Relaxed structures: MgZnSiO4

A uniaxial stress strained MgZnSiO4 along [010]. Positive strain is tensile. Indices refer to the conventional cell of the ordered crystal (Imma). On the cubic axes of the simpler crystal in which Mg and Zn aren't told apart, [010] is of the type <110>. The atoms and the rest of the lattice relaxed, so that the only stress is the imposed one.

MgZnSiO4 (Imma), relaxed in r2SCAN (VASP):
{"group": "Imma", "cell": {"a": 5.694, "b": 5.774, "c": 8.1}, "sites": [["Mg", "4b", 0, 0, 0.5], ["O", "8h", 0, 0.0166, 0.7554], ["O", "8i", 0.2399, 0.25, 0.9924], ["Si", "4e", 0, 0.25, 0.8755], ["Zn", "4c", 0.25, 0.25, 0.25]]}

MgZnSiO4 (Imma), -2.4% uniaxial strain along [010], relaxed in r2SCAN (VASP):
{"group": "Imma", "cell": {"a": 5.636, "b": 5.72, "c": 8.175}, "sites": [["Mg", "4c", 0.25, 0.25, 0.25], ["O", "8h", 0, 0.0116, 0.7408], ["O", "8i", 0.2358, 0.25, 0.5039], ["Si", "4e", 0, 0.25, 0.6255], ["Zn", "4a", 0, 0, 0]]}

MgZnSiO4 (Imma), -2.4% uniaxial strain along [010], relaxed in PBEsol (VASP):
{"group": "Imma", "cell": {"a": 5.647, "b": 5.732, "c": 8.19}, "sites": [["Mg", "4c", 0.25, 0.25, 0.25], ["O", "8h", 0, 0.011, 0.7415], ["O", "8i", 0.2364, 0.25, 0.5037], ["Si", "4e", 0, 0.25, 0.626], ["Zn", "4a", 0, 0, 0]]}

MgZnSiO4 (Imma), -1.2% uniaxial strain along [010], relaxed in r2SCAN (VASP):
{"group": "Imma", "cell": {"a": 5.705, "b": 5.707, "c": 8.138}, "sites": [["Mg", "4c", 0.25, 0.25, 0.25], ["O", "8h", 0, 0.0109, 0.7416], ["O", "8i", 0.2346, 0.25, 0.5046], ["Si", "4e", 0, 0.25, 0.6255], ["Zn", "4a", 0, 0, 0]]}

MgZnSiO4 (Imma), -1.2% uniaxial strain along [010], relaxed in PBEsol (VASP):
{"group": "Imma", "cell": {"a": 5.716, "b": 5.717, "c": 8.151}, "sites": [["Mg", "4c", 0.25, 0.25, 0.25], ["O", "8h", 0, 0.0102, 0.7422], ["O", "8i", 0.2353, 0.25, 0.5045], ["Si", "4e", 0, 0.25, 0.626], ["Zn", "4a", 0, 0, 0]]}

MgZnSiO4 (Imma), +1.2% uniaxial strain along [010], relaxed in r2SCAN (VASP):
{"group": "Imma", "cell": {"a": 5.683, "b": 5.844, "c": 8.06}, "sites": [["Mg", "4b", 0, 0, 0.5], ["O", "8h", 0, 0.0179, 0.7561], ["O", "8i", 0.2406, 0.25, 0.9933], ["Si", "4e", 0, 0.25, 0.8756], ["Zn", "4c", 0.25, 0.25, 0.25]]}

MgZnSiO4 (Imma), +1.2% uniaxial strain along [010], relaxed in PBEsol (VASP):
{"group": "Imma", "cell": {"a": 5.692, "b": 5.855, "c": 8.074}, "sites": [["Mg", "4b", 0, 0, 0.5], ["O", "8h", 0, 0.0171, 0.7561], ["O", "8i", 0.2414, 0.25, 0.9938], ["Si", "4e", 0, 0.25, 0.876], ["Zn", "4c", 0.25, 0.25, 0.25]]}

MgZnSiO4 (Imma), +2.4% uniaxial strain along [010], relaxed in r2SCAN (VASP):
{"group": "Imma", "cell": {"a": 5.674, "b": 5.913, "c": 8.021}, "sites": [["Mg", "4b", 0, 0, 0.5], ["O", "8h", 0, 0.0193, 0.7568], ["O", "8i", 0.2413, 0.25, 0.9941], ["Si", "4e", 0, 0.25, 0.8757], ["Zn", "4c", 0.25, 0.25, 0.25]]}

MgZnSiO4 (Imma), +2.4% uniaxial strain along [010], relaxed in PBEsol (VASP):
{"group": "Imma", "cell": {"a": 5.681, "b": 5.924, "c": 8.035}, "sites": [["Mg", "4b", 0, 0, 0.5], ["O", "8h", 0, 0.0185, 0.7568], ["O", "8i", 0.2421, 0.25, 0.9946], ["Si", "4e", 0, 0.25, 0.876], ["Zn", "4c", 0.25, 0.25, 0.25]]}

MgZnSiO4 (Imma), +2.4% uniaxial strain along [010], other dimensions held, relaxed in r2SCAN (VASP):
{"group": "Imma", "cell": {"a": 5.695, "b": 5.913, "c": 8.1}, "sites": [["Mg", "4b", 0, 0, 0.5], ["O", "8h", 0, 0.0193, 0.7568], ["O", "8i", 0.2405, 0.25, 0.9938], ["Si", "4e", 0, 0.25, 0.8757], ["Zn", "4c", 0.25, 0.25, 0.25]]}

MgZnSiO4 (Imma), +2.4% uniaxial strain along [010], other dimensions held, relaxed in PBEsol (VASP):
{"group": "Imma", "cell": {"a": 5.704, "b": 5.924, "c": 8.112}, "sites": [["Mg", "4b", 0, 0, 0.5], ["O", "8h", 0, 0.0186, 0.7567], ["O", "8i", 0.2413, 0.25, 0.9944], ["Si", "4e", 0, 0.25, 0.8761], ["Zn", "4c", 0.25, 0.25, 0.25]]}
